IrCu4Al5 (C2/m)

This crystal was modelled from CoCu4Al5 (C2/m; itself made from AlCu by substitution) by replacing Co by Ir.

Our DFT code relaxed the cell in r2SCAN, with our DFT code's soft PAW datasets, plane waves to 500 eV, Gaussian smearing of 0.1 eV. A copy was also relaxed with PBEsol (our DFT code) and the machine-learned potential MACE-MPA-0.

Computing times, on virtual CPUs of a shared AMD EPYC server
Method | k-points | One run
r2SCAN (our DFT code) | 8×8×8 | 2.6 min on 1 CPU
PBEsol (our DFT code) | 8×8×8 | 1.7 min on 1 CPU
SCAN+rVV10 (VASP) | 8×8×8 | not given
r2SCAN (our DFT code, second run) | 8×8×8 | 1.7 min on 1 CPU
HISS (our DFT code) | 8×8×8 | 65 s on 12 CPUs
HSE06 (our DFT code) | 8×8×8 | 62 s on 12 CPUs
MACE-MPA-0 | n/a | under 1 s on 1 CPU
One run is the wall time to compute the 10-atom cell from scratch, at fixed geometry with those k-points, plus any analysis of its bands, orbitals and charges, which differs between methods.

The density of states is a broadened average over interpolated bands, and can be 20% or more from the value at the Fermi level itself.

Property | r2SCAN | PBEsol | MACE-MPA-0
Formation energy (eV/atom) | −0.376 | −0.351 | −0.372
Volume per atom (Å³) | 14.01 | 13.93 | 14.33
Bulk modulus (GPa) | 140 | 139 | 132
Density of states at E_F (states/eV per atom) | 0.26 | 0.27 | n/a
Shear modulus (GPa) | 79 | 76 | 69
Debye temperature from elasticity (K) | 464 | 455 | 438
Highest phonon at Γ (cm⁻¹) | n/a | 378 | 377

It has no band gap in r2SCAN. It has none in HISS or HSE06 either.

At 0 K, PBEsol finds no imaginary vibration at the zone centre.

{"space_group": "C2/m (No. 12)", "abc_angstrom": [12.123, 4.047, 6.819], "angles": [90, 123.12, 90], "sites": [["Al", "2d", 0, 0.5, 0.5], ["Al", "4i", 0.1491, 0, 0.8505], ["Al", "4i", 0.6249, 0, 0.2316], ["Ir", "2a", 0, 0, 0], ["Cu", "4i", 0.2645, 0, 0.28], ["Cu", "4i", 0.116, 0, 0.4563]]}